Relaxed structures: Ga2TeSe

Sheets with different numbers of (0001) layers were taken from layered Ga2TeSe, stacked as in the bulk. Indices refer to the conventional cell of the ordered crystal (R3m). Each sheet stands free in vacuum, and its atoms and in-plane lattice relaxed.

A sheet of Ga2TeSe (R3m), 2 layers, relaxed in PBE+D3(BJ) (GPAW):
8
Lattice="3.9346 0 0 -1.9673 3.4075 0 0 0 25.9781" pbc="T T F"
Se 1.967 1.136 6.462
Ga 0 0 7.576
Ga 0 0 10.027
Te 1.967 1.136 11.372
Se 0 2.272 14.608
Ga 1.967 1.136 15.722
Ga 1.967 1.136 18.172
Te 0 2.272 19.521

A sheet of Ga2TeSe (R3m), 3 layers, relaxed in PBE+D3(BJ) (GPAW):
12
Lattice="3.9359 0 0 -1.968 3.4086 0 0 0 34.069" pbc="T T F"
Se 1.968 1.136 6.446
Ga 0 0 7.56
Ga 0 0 10.011
Te 1.968 1.136 11.355
Se 0 2.272 14.584
Ga 1.968 1.136 15.695
Ga 1.968 1.136 18.145
Te 0 2.272 19.488
Se 0 0 22.716
Ga 0 2.272 23.829
Ga 0 2.272 26.279
Te 0 0 27.628
